Computed properties of Ca4PAsI2 (C2/m)

The starting structure is that of Ca2AsI (R-3m), with half of the As replaced by P in one ordered arrangement.

VASP relaxed the cell in PBE, with PBE PAW potentials (P, Ca_sv, As, I), a 450 eV cutoff, Gaussian smearing of 0.02 eV. That geometry also served for the hybrid HSE06@PBE (GPAW). A copy was also relaxed with the machine-learned potential PET-MAD-S 1.6.

Computing times, on virtual CPUs of a shared server
Method | k-points | One run
PBE (VASP) | 6×6×4 | not given
HSE06@PBE (GPAW) | 4×4×2 | 7.8 min on 2 CPUs
PET-MAD-S 1.6 | n/a | under 1 s on 1 CPU
One run is the wall time to compute the 8-atom cell from scratch, at fixed geometry with those k-points, plus any analysis of its bands, orbitals and charges, which differs between methods.

Spin-orbit coupling is left out of the properties listed below, though the crystal holds I. The formation energy's elemental references include the I2 molecule and orthorhombic P.

data_Ca4PAsI2
_symmetry_space_group_name_H-M 'C2/m'
_symmetry_Int_Tables_number 12
_cell_length_a 15.203
_cell_length_b 4.355
_cell_length_c 7.548
_cell_angle_alpha 90
_cell_angle_beta 99.53
_cell_angle_gamma 90
loop_
_atom_site_label
_atom_site_fract_x
_atom_site_fract_y
_atom_site_fract_z
P1 0 0.5 0
Ca1 0.0948 0 0.8702
Ca2 0.5958 0 0.3597
As1 0 0 0.5
I1 0.2501 0 0.249

At 0 K, PBE finds no imaginary vibration at the zone centre.

Property | Method and value
Band gap (eV) | PBE gives 1.55, HSE06@PBE gives 2.40
Formation energy (eV/atom) | PBE gives −1.462, PET-MAD-S 1.6 gives −1.703
Volume per atom (Å³) | PBE gives 30.80, PET-MAD-S 1.6 gives 30.42
Bulk modulus (GPa) | PBE gives 32, PET-MAD-S 1.6 gives 34
Harmonic-mean hole mass (m_e) | PBE gives 0.66

In PBE the gap is indirect; the valence edge is mainly As p and Ca d; the conduction edge is mainly Ca d.